Computed properties of BaCa5ZrO8 (Immm)

This crystal was built from Sr6ZrO8 (Fm-3m) by replacing 16.7% of the Sr by Ba in an ordered pattern, then replacing Sr by Ca.

How was it computed?
VASP relaxed the cell in HSE06, with PBE PAW potentials (O, Ca_sv, Zr_sv, Ba_sv_GW), a 520 eV cutoff, Gaussian smearing of 0.02 eV, 25% exact exchange screened at 0.2 1/Å, and energies, forces and stresses corrected to twice the k-points along each axis by r2SCAN's change. A copy was also relaxed with r2SCAN (VASP) and the machine-learned potential MACE-MPA-0.

Computing times, on virtual CPUs of a shared Intel Xeon server
Method | k-points | One run
HSE06 (VASP) | 3×3×3 | 20 min on 16 CPUs
r2SCAN (VASP) | 4×4×4 | 4.9 min on 2 CPUs
r2SCAN0 (VASP) | 2×2×2 | 5.8 min on 8 CPUs
HSE06+BSE (VASP) | 4×4×4 | 25 min on 16 CPUs
MACE-MPA-0 | n/a | under 1 s on 1 CPU
One run is the wall time to compute the 15-atom cell from scratch, at fixed geometry with those k-points, plus any analysis of its bands, orbitals and charges, which differs between methods. Semilocal runs correct the energies, forces and stresses of HSE06 (VASP) for a coarse k-mesh, and a single run's time leaves them out. The time of a method with +BSE in its name includes its semilocal bands and screening, but not the run whose gap it borrows.

The HSE06 k-mesh is coarse, which can put its gap about 0.05 eV off.

Where are the atoms?
data_BaCa5ZrO8
_symmetry_space_group_name_H-M 'Immm'
_symmetry_Int_Tables_number 71
_cell_length_a 6.769
_cell_length_b 7.073
_cell_length_c 9.803
_cell_angle_alpha 90
_cell_angle_beta 90
_cell_angle_gamma 90
loop_
_atom_site_label
_atom_site_fract_x
_atom_site_fract_y
_atom_site_fract_z
O1 0.5 0 0.239
O2 0 0 0.2191
O3 0.2243 0.206 0
Ba1 0 0.5 0
Ca1 0.25 0.25 0.25
Ca2 0.5 0 0
Zr1 0 0 0

What does the calculation predict?
Band gap (eV): HSE06 gives 5.06, r2SCAN gives 3.94
Formation energy (eV/atom): HSE06 gives −3.070, r2SCAN gives −3.253, MACE-MPA-0 gives −3.074
Volume per atom (Å³): HSE06 gives 15.65, r2SCAN gives 15.68, MACE-MPA-0 gives 16.04
Bulk modulus (GPa): MACE-MPA-0 gives 90

In HSE06 the gap is direct; the valence edge is mainly O p; the conduction edge is mainly Ca d and Zr d. Excitons were added by the Bethe-Salpeter equation (HSE06+BSE, in VASP), on PBEsol bands moved rigidly to the gap of HSE06. The equation's k-mesh and limited bands can put its refractive index 5% off, or 10% near the absorption edge. HSE06's gap is often 1 to 3 eV too narrow in a wide-gap crystal, and about 1 eV in a thin film, which puts the excitons too low by as much, and an index up to 15% too high. In HSE06+BSE, the mean refractive index at 589 nm is 1.98.

What is known of its stability?
At 0 K, MACE-MPA-0 finds no imaginary vibration in a supercell of 60 atoms.